Relaxed structures: Sn3Ge3Si

The amount of N in Sn3Ge3Si was varied, by putting it in place of one Ge atom (site 3 of 6) in cells of 28 and 14 atoms. In each cell the atoms and the lattice relaxed.

Sn3Ge3Si (Cm), relaxed in PBEsol (our DFT code):
{"group": "Cm", "cell": {"a": 14.068, "b": 4.25, "c": 12.798, "beta": 96.0}, "sites": [["Ge", "2a", 0.0307, 0, 0.3809], ["Ge", "2a", 0.0608, 0.5, 0.2838], ["Ge", "2a", 0.3319, 0, 0.5236], ["Ge", "2a", 0.3639, 0.5, 0.4274], ["Ge", "2a", 0.4217, 0, 0.6991], ["Ge", "2a", 0.4554, 0, 0.1168], ["Si", "2a", 0.1857, 0, 0.9869], ["Si", "2a", 0.2874, 0, 0.1445], ["Sn", "2a", 0.0048, 0, 0.0125], ["Sn", "2a", 0.1045, 0.5, 0.6794], ["Sn", "2a", 0.1495, 0, 0.5548], ["Sn", "2a", 0.2114, 0.5, 0.8767], ["Sn", "2a", 0.2464, 0.5, 0.2496], ["Sn", "2a", 0.3959, 0.5, 0.814]]}

Sn3Ge3Si (Cm), relaxed in HSE06 (our DFT code):
{"group": "Cm", "cell": {"a": 14.101, "b": 4.258, "c": 12.807, "beta": 95.97}, "sites": [["Ge", "2a", 0.0308, 0, 0.3816], ["Ge", "2a", 0.061, 0.5, 0.2837], ["Ge", "2a", 0.3315, 0, 0.5246], ["Ge", "2a", 0.3638, 0.5, 0.4276], ["Ge", "2a", 0.4223, 0, 0.6999], ["Ge", "2a", 0.4556, 0, 0.1164], ["Si", "2a", 0.1855, 0, 0.986], ["Si", "2a", 0.2872, 0, 0.144], ["Sn", "2a", 0.0048, 0, 0.0123], ["Sn", "2a", 0.1045, 0.5, 0.6789], ["Sn", "2a", 0.1492, 0, 0.5559], ["Sn", "2a", 0.2114, 0.5, 0.8761], ["Sn", "2a", 0.2467, 0.5, 0.2492], ["Sn", "2a", 0.3956, 0.5, 0.8141]]}

Sn3Ge3Si (Cm), relaxed in optB88-vdW (CP2K):
{"group": "Cm", "cell": {"a": 14.36, "b": 4.344, "c": 13.063, "beta": 96.03}, "sites": [["Ge", "2a", 0.031, 0, 0.3814], ["Ge", "2a", 0.0607, 0.5, 0.2834], ["Ge", "2a", 0.3315, 0, 0.5239], ["Ge", "2a", 0.3638, 0.5, 0.4269], ["Ge", "2a", 0.422, 0, 0.6995], ["Ge", "2a", 0.4548, 0, 0.1165], ["Si", "2a", 0.1861, 0, 0.9871], ["Si", "2a", 0.2866, 0, 0.1432], ["Sn", "2a", 0.0054, 0, 0.0127], ["Sn", "2a", 0.1046, 0.5, 0.6796], ["Sn", "2a", 0.1491, 0, 0.5561], ["Sn", "2a", 0.2117, 0.5, 0.8772], ["Sn", "2a", 0.247, 0.5, 0.2481], ["Sn", "2a", 0.3957, 0.5, 0.8145]]}

N substituting for Ge (site 3 of 6) in Sn3Ge3Si (Cm), 8.33% N, relaxed in r2SCAN (our DFT code):
28
Lattice="6.8897 2.1044 0.0173 -0.0442 8.5612 0.115 -1.2977 4.4556 12.6744" pbc="T T T"
Si 4.256 2.175 0.049
Si 4.27 6.394 0.245
Sn 3.788 4.231 1.587
Sn 3.76 8.584 1.581
Sn 1.15 4.113 2.505
Sn 1.117 8.485 2.492
Ge 0.735 6.307 3.909
Ge 0.697 1.961 4.012
Sn 4.966 4.227 4.12
Sn 5.022 8.545 4.098
Sn 4.176 6.415 5.68
Sn 4.291 10.622 5.859
Ge 1.594 6.494 6.189
Ge 1.618 10.567 6.456
Ge 1.168 4.304 7.185
N 1.022 9.238 7.672
Ge 5.688 6.526 7.845
Ge 6.027 10.987 7.906
Ge 5.172 8.77 8.957
Ge 5.109 12.981 9.198
Sn 2.377 8.862 9.329
Sn 2.504 4.427 9.459
Si 1.773 6.635 10.677
Si 1.783 10.878 10.915
Ge -0.606 6.575 11.144
Ge -0.582 10.849 11.322
Sn 5.538 6.55 12.522
Sn 5.542 10.766 12.621

N substituting for Ge (site 3 of 6) in Sn3Ge3Si (Cm), 8.33% N, relaxed in PBEsol (our DFT code):
28
Lattice="6.8903 2.1171 0.0177 -0.0076 8.4937 0.0059 -1.2277 4.2569 12.4451" pbc="T T T"
Si 4.271 2.171 0.05
Si 4.306 6.314 0.107
Sn 3.763 8.5 1.408
Sn 3.802 4.229 1.551
Sn 1.13 8.509 2.342
Sn 1.199 4.205 2.571
Ge 0.759 6.445 3.916
Sn 5.053 8.487 3.895
Ge 0.676 2.015 3.982
Sn 4.936 4.277 4.102
Sn 4.175 6.489 5.636
Sn 4.252 10.525 5.602
Ge 1.583 6.68 6.258
Ge 1.644 10.327 6.272
Ge 1.256 4.246 6.973
N 1.147 8.539 7.185
Ge 6.041 10.63 7.601
Ge 5.803 6.361 7.706
Ge 5.235 8.536 8.797
Ge 5.273 12.695 8.875
Sn 2.475 8.54 9.049
Sn 2.611 12.709 9.235
Si 1.875 6.392 10.459
Si 1.876 10.605 10.545
Ge -0.495 6.402 10.957
Ge -0.469 10.59 11.021
Sn 5.606 6.377 12.268
Sn -1.228 8.48 12.42

N substituting for Ge (site 3 of 6) in Sn3Ge3Si (Cm), 8.33% N, relaxed in HSE06 (our DFT code):
28
Lattice="6.8801 2.1045 0.0168 -0.0418 8.5534 0.1226 -1.2989 4.4623 12.6774" pbc="T T T"
Si 4.251 2.174 0.053
Si 4.264 6.392 0.258
Sn 3.784 4.227 1.589
Sn 3.754 8.58 1.588
Sn 1.148 4.1 2.497
Sn 1.116 8.473 2.498
Ge 0.746 6.289 3.907
Ge 0.701 1.955 4.013
Sn 4.96 4.227 4.116
Sn 5.022 8.538 4.097
Sn 4.168 6.415 5.679
Sn 4.292 10.615 5.861
Ge 1.582 6.506 6.197
Ge 1.621 10.557 6.47
Ge 1.174 4.306 7.181
N 1.018 9.247 7.694
Ge 5.679 6.532 7.841
Ge 6.018 10.991 7.914
Ge 5.159 8.772 8.96
Ge 5.095 12.982 9.208
Sn 2.367 8.872 9.336
Sn 2.491 4.437 9.462
Si 1.77 6.645 10.68
Si 1.783 10.882 10.927
Ge -0.61 6.579 11.151
Ge -0.584 10.849 11.335
Sn 5.527 6.555 12.529
Sn 5.528 10.766 12.626

N substituting for Ge (site 3 of 6) in Sn3Ge3Si (Cm), 8.33% N, relaxed in optB88-vdW (CP2K):
28
Lattice="7.026 2.1473 0.016 -0.0387 8.7148 0.1097 -1.3195 4.5238 12.9022" pbc="T T T"
Si 4.341 2.207 0.047
Si 4.353 6.506 0.227
Sn 3.859 4.308 1.597
Sn 3.82 8.728 1.592
Sn 1.181 4.2 2.547
Sn 1.132 8.635 2.517
Ge 0.768 6.431 4.002
Ge 0.695 1.997 4.081
Sn 5.137 8.682 4.143
Sn 5.049 4.324 4.19
Sn 4.235 6.547 5.788
Sn 4.396 10.803 5.926
Ge 1.592 6.708 6.364
Ge 1.67 10.738 6.569
Ge 1.207 4.395 7.294
N 1.076 9.341 7.782
Ge 5.815 6.623 7.972
Ge 6.154 11.171 8.033
Ge 5.295 8.906 9.118
Ge 5.217 13.203 9.357
Sn 2.44 9.007 9.523
Sn 2.544 4.493 9.63
Si 1.825 6.737 10.89
Si 1.833 11.067 11.109
Ge -0.598 6.686 11.352
Ge -0.574 11.031 11.517
Sn 5.641 6.662 12.736
Sn 5.649 10.962 12.848

N substituting for Ge (site 3 of 6) in Sn3Ge3Si (Cm), 16.7% N, relaxed in r2SCAN (our DFT code):
14
Lattice="-0.0352 -4.3234 0.0474 -6.761 2.1065 -0.0486 1.1871 0.1448 -12.2718" pbc="T T T"
Si -1.411 0.101 -12.25
Sn -1.914 -2.044 -10.849
Sn -4.484 -1.979 -9.778
Sn -0.754 -2.01 -8.306
Ge -4.906 0.201 -8.336
Sn -1.403 0.165 -6.736
Ge -4.012 0.231 -5.987
N -4.472 -2.412 -5.095
Ge 0.407 -0.041 -4.765
Ge -0.375 -2.19 -3.638
Sn -3.147 -2.227 -3.362
Si -3.754 -0.047 -2.02
Ge -6.092 -0.032 -1.464
Sn -0.065 -4.284 -0.049

N substituting for Ge (site 3 of 6) in Sn3Ge3Si (Cm), 16.7% N, relaxed in PBEsol (our DFT code):
14
Lattice="-0.0225 -4.3026 0.0235 -6.7064 2.1155 -0.0475 1.1566 0.074 -12.1674" pbc="T T T"
Sn -1.916 -2.094 -10.797
Sn -4.467 -2.065 -9.664
Sn -0.745 -2.06 -8.269
Ge -4.833 0.095 -8.193
Sn -1.466 0.1 -6.677
Ge -4.052 0.107 -5.804
N -4.406 -2.322 -5.137
Ge 0.411 -0.016 -4.759
Ge -0.357 -2.161 -3.651
Sn -3.101 -2.172 -3.398
Si -3.713 -0.013 -2.059
Ge -6.035 -0.013 -1.465
Sn -0.034 -4.272 -0.046
Si -2.581 -0.026 -0.013

N substituting for Ge (site 3 of 6) in Sn3Ge3Si (Cm), 16.7% N, relaxed in HSE06 (our DFT code):
14
Lattice="-0.0312 -4.3134 0.0431 -6.7547 2.1078 -0.0479 1.183 0.1314 -12.2478" pbc="T T T"
Si -1.408 0.091 -12.225
Sn -1.919 -2.051 -10.831
Sn -4.479 -1.992 -9.761
Sn -0.766 -2.024 -8.291
Ge -4.919 0.182 -8.321
Sn -1.404 0.143 -6.719
Ge -4.011 0.236 -5.97
N -4.456 -2.387 -5.095
Ge 0.416 -0.034 -4.761
Ge -0.366 -2.179 -3.633
Sn -3.138 -2.214 -3.367
Si -3.745 -0.041 -2.023
Ge -6.081 -0.029 -1.455
Sn -0.061 -4.279 -0.048

N substituting for Ge (site 3 of 6) in Sn3Ge3Si (Cm), 16.7% N, relaxed in optB88-vdW (CP2K):
14
Lattice="-0.0321 -4.391 0.0481 -6.9041 2.1454 -0.0463 1.2176 0.145 -12.5361" pbc="T T T"
Si -1.436 0.104 -12.521
Sn -1.958 -2.075 -11.091
Sn -4.574 -2.009 -10.003
Sn -0.762 -2.041 -8.502
Ge -5.003 0.205 -8.516
Sn -1.423 0.166 -6.898
Ge -4.099 0.202 -6.096
N -4.548 -2.437 -5.203
Ge 0.421 -0.032 -4.877
Ge -0.379 -2.212 -3.708
Sn -3.212 -2.256 -3.402
Si -3.829 -0.04 -2.036
Ge -6.211 -0.026 -1.492
Sn -0.075 -4.353 -0.052
